Relaxed structures: ThCu2

In ThCu2, every Cu atom was replaced by Ni, Cd or Au. Each began in the structure of ThCu2, and the atoms and the lattice relaxed within its symmetry.

ThCu2 (P6/mmm), relaxed in PBEsol (VASP):
{"group": "P6/mmm", "cell": {"a": 4.347, "c": 3.407}, "sites": [["Cu", "2d", "1/3", "2/3", 0.5], ["Th", "1a", 0, 0, 0]]}

ThCu2 (P6/mmm), relaxed in LDA (our DFT code):
{"group": "P6/mmm", "cell": {"a": 4.288, "c": 3.395}, "sites": [["Cu", "2d", "1/3", "2/3", 0.5], ["Th", "1a", 0, 0, 0]]}

ThNi2 (P6/mmm), relaxed in PBEsol (VASP):
{"group": "P6/mmm", "cell": {"a": 4.06, "c": 3.7}, "sites": [["Ni", "2d", "1/3", "2/3", 0.5], ["Th", "1a", 0, 0, 0]]}

ThNi2 (P6/mmm), relaxed in LDA (our DFT code):
{"group": "P6/mmm", "cell": {"a": 4.017, "c": 3.674}, "sites": [["Ni", "2d", "1/3", "2/3", 0.5], ["Th", "1a", 0, 0, 0]]}

ThCd2 (P6/mmm), relaxed in PBEsol (VASP):
{"group": "P6/mmm", "cell": {"a": 5.024, "c": 3.363}, "sites": [["Cd", "2d", "1/3", "2/3", 0.5], ["Th", "1a", 0, 0, 0]]}

ThCd2 (P6/mmm), relaxed in LDA (our DFT code):
{"group": "P6/mmm", "cell": {"a": 4.961, "c": 3.322}, "sites": [["Cd", "2d", "1/3", "2/3", 0.5], ["Th", "1a", 0, 0, 0]]}

ThAu2 (P6/mmm), relaxed in PBEsol (VASP):
{"group": "P6/mmm", "cell": {"a": 4.745, "c": 3.373}, "sites": [["Au", "2d", "1/3", "2/3", 0.5], ["Th", "1a", 0, 0, 0]]}

ThAu2 (P6/mmm), relaxed in LDA (our DFT code):
{"group": "P6/mmm", "cell": {"a": 4.712, "c": 3.348}, "sites": [["Au", "2d", "1/3", "2/3", 0.5], ["Th", "1a", 0, 0, 0]]}

ThNi2 (P6/mmm), held on the lattice of ThCu2, spin-polarized, relaxed in PBEsol (VASP):
{"group": "P6/mmm", "cell": {"a": 4.347, "c": 3.408}, "sites": [["Ni", "2d", "1/3", "2/3", 0.5], ["Th", "1a", 0, 0, 0]]}

ThNi2 (P6/mmm), held on the lattice of ThCu2, spin-polarized, relaxed in LDA (our DFT code):
{"group": "P6/mmm", "cell": {"a": 4.288, "c": 3.395}, "sites": [["Ni", "2d", "1/3", "2/3", 0.5], ["Th", "1a", 0, 0, 0]]}

ThNi2 (P6/mmm), held on the lattice of ThCu2, spin-polarized, relaxed in r2SCAN (our DFT code):
{"group": "P6/mmm", "cell": {"a": 4.364, "c": 3.487}, "sites": [["Ni", "2d", "1/3", "2/3", 0.5], ["Th", "1a", 0, 0, 0]]}
